Crystal record: AlNbC (R3m)

AlNbC was modelled from TiNbC (R3m; itself made from Ti2C by substitution) by replacing Ti by Al.

r2SCAN: meta-GGA DFT (our DFT code), gave the structure
PBEsol: plane-wave DFT (our DFT code), relaxed for itself

Computing times, on virtual CPUs of a shared Intel Xeon (Granite Rapids) server
Method | k-points | One run
r2SCAN (our DFT code) | 15×15×15 | 94 s on 1 CPU
r2SCAN (VASP) | 15×15×15 | not given
PBEsol (our DFT code) | 15×15×15 | 38 s on 1 CPU
r2SCAN+SOC (our DFT code) | 15×15×15 | 3.6 min on 1 CPU
One run is the wall time to compute the 3-atom cell from scratch, at fixed geometry with those k-points, plus any analysis of its bands, orbitals and charges, which differs between methods.

The formation energy's elemental references include diamond-cubic C. The plasma energy is the unscreened one, from the bands' slopes on the Fermi surface, which was sampled on a fine grid of its own, and not on the k-mesh. It is not the plasmon's energy, which is shifted by transitions between bands. Among metals that have been measured, Drude fits to optical data mostly come within 10% of such values for simple and noble metals. They are up to about 40% lower for transition metals and their compounds, and lower still for strongly correlated ones. The mean over directions is a root mean square. The product ρλ of resistivity and mean free path follows from the Fermi surface alone, which was sampled on a fine grid of its own, and not on the k-mesh. It assumes one mean free path λ for all electrons, and gives neither ρ nor λ by itself. The smaller it is, the less resistivity a thin film's or wire's surfaces add. As a guide to real films it is rough: among metals that have been measured, fits to resistivity against thickness match it for some, and are larger for most, at times tenfold. The mean over directions is a harmonic one, and can be far from the value in any one direction: here the values in the basal plane and along c differ by a factor of up to 1.5.

data_AlNbC
_symmetry_space_group_name_H-M 'R3m'
_symmetry_Int_Tables_number 160
_cell_length_a 3.103
_cell_length_b 3.103
_cell_length_c 13.608
_cell_angle_alpha 90
_cell_angle_beta 90
_cell_angle_gamma 120
loop_
_atom_site_label
_atom_site_fract_x
_atom_site_fract_y
_atom_site_fract_z
C1 0 0 0.511
Al1 0 0 0.2452
Nb1 0 0 0.7438

Method | Formation energy (eV/atom) | Volume per atom (Å³) | Drude plasma energy (mean over directions), in eV | Resistivity times mean free path, ρλ (mean over directions), in 10⁻¹⁶ Ω m²
r2SCAN | −0.344 | 12.61 | 3.77 | 20.9
PBEsol | −0.277 | 12.45 | 3.84 | 19.4

It has no band gap in r2SCAN, and the states at the Fermi level are mainly Nb d.

At 0 K, PBEsol finds no imaginary vibration in a supercell of 81 atoms.